Crystal record: Ru3CuNiAl5 (Pm)

This crystal was derived from Ru3Ni2Al5 (P2/m; itself made from RuAl by substitution) by replacing 50% of the Ni by Cu in an ordered pattern.

r2SCAN: meta-GGA DFT (VASP), gave the structure
PBEsol: plane-wave DFT (VASP), relaxed for itself
PET-OMat-S: machine-learned potential, relaxed for itself

Computing times, on virtual CPUs of a shared Intel Xeon server
Method | k-points | One run
r2SCAN (VASP) | 5×10×5 | 4.2 min on 6 CPUs
PBEsol (VASP) | 5×10×5 | 3.9 min on 1 CPU
r2SCAN+rVV10 (VASP) | 5×10×5 | 10 min on 2 CPUs
PET-OMat-S | n/a | under 1 s on 1 CPU
One run is the wall time to compute the 10-atom cell from scratch, at fixed geometry with those k-points, plus any analysis of its bands, orbitals and charges, which differs between methods.

The properties listed below are for a state with no moment on Ni. The density of states is a broadened average over interpolated bands, and can be 20% or more from the value at the Fermi level itself.

The crystal is monoclinic (Pm). Its primitive cell in POSCAR format:
Ru3CuNiAl5
1.0
0 0.0847 6.557
-3.0384 0 0
0 -6.4837 -0.0338
Al Cu Ni Ru
5 1 1 3
Direct
0.986 0 0.9968
0.1966 0 0.4148
0.4053 0 0.7925
0.6092 0 0.1988
0.8012 0 0.5966
0.3024 0.5 0.1014
0.6922 0.5 0.8989
0.9087 0.5 0.289
0.0983 0.5 0.7178
0.5001 0.5 0.4936

Formation energy (eV/atom): r2SCAN gives −0.712, PBEsol gives −0.639, PET-OMat-S gives −0.638
Volume per atom (Å³): r2SCAN gives 12.92, PBEsol gives 12.86, PET-OMat-S gives 13.20
Bulk modulus (GPa): PET-OMat-S gives 169
Density of states within 0.4 eV of E_F (states/eV per atom): r2SCAN gives 0.26, PBEsol gives 0.29

It has no band gap in r2SCAN.

At 0 K, PET-OMat-S finds no imaginary vibration in a supercell of 20 atoms.